Computed properties of LaYIn2Sc4Te4 (I4mm)

This crystal was modelled from YScTe (P4/nmm) by replacing 50% of the Y by In in an ordered pattern, then replacing 50% of the Y by La in an ordered pattern.

Our DFT code relaxed the cell in r2SCAN, with our DFT code's soft PAW datasets, plane waves to 500 eV, Gaussian smearing of 0.1 eV. A copy was also relaxed with the hybrid HSE06 (our DFT code) and PBEsol (our DFT code).

Computing times, on virtual CPUs of a shared AMD EPYC server
Method | k-points | One run
r2SCAN (our DFT code) | 5×5×5 | 1.9 min on 1 CPU
PBEsol (our DFT code) | 5×5×5 | 58 s on 1 CPU
r2SCAN+rVV10 (VASP) | 5×5×5 | not given
HSE06 (our DFT code) | 5×5×5 | 75 s on 8 CPUs
One run is the wall time to compute the 12-atom cell from scratch, at fixed geometry with those k-points, plus any analysis of its bands, orbitals and charges, which differs between methods.

A machine-learned potential finds that this structure, once disturbed, distorts and gains at least 107 meV per atom. HSE06 tends to make a metal's bands too wide and its moments too large, so a GGA is often nearer to measurement. The density of states is a broadened average over interpolated bands, and can be 20% or more from the value at the Fermi level itself.

data_LaYIn2Sc4Te4
_symmetry_space_group_name_H-M 'I4mm'
_symmetry_Int_Tables_number 107
_cell_length_a 6.28
_cell_length_b 6.28
_cell_length_c 16.582
_cell_angle_alpha 90
_cell_angle_beta 90
_cell_angle_gamma 90
loop_
_atom_site_label
_atom_site_fract_x
_atom_site_fract_y
_atom_site_fract_z
Sc1 0.2504 0.2504 0.2545
In1 0 0.5 0.4178
La1 0 0 0.5619
Y1 0 0 0.0713
Te1 0 0.5 0.1364
Te2 0 0 0.368
Te3 0 0 0.872

Property | Method and value
Formation energy (eV/atom) | r2SCAN gives −0.758, HSE06 gives −0.749, PBEsol gives −0.699
Volume per atom (Å³) | r2SCAN gives 27.25, HSE06 gives 27.18, PBEsol gives 26.08
Density of states within 0.4 eV of E_F (states/eV per atom) | r2SCAN gives 0.85, HSE06 gives 0.62, PBEsol gives 0.92

It has no band gap in r2SCAN. It has none in HSE06 either. VdW-DF2 in the program VASP disagrees on the volume per atom, giving 30.22 Å³.

At 0 K, r2SCAN finds no imaginary vibration at the zone centre, though PBEsol finds a vibration that is very soft or unstable.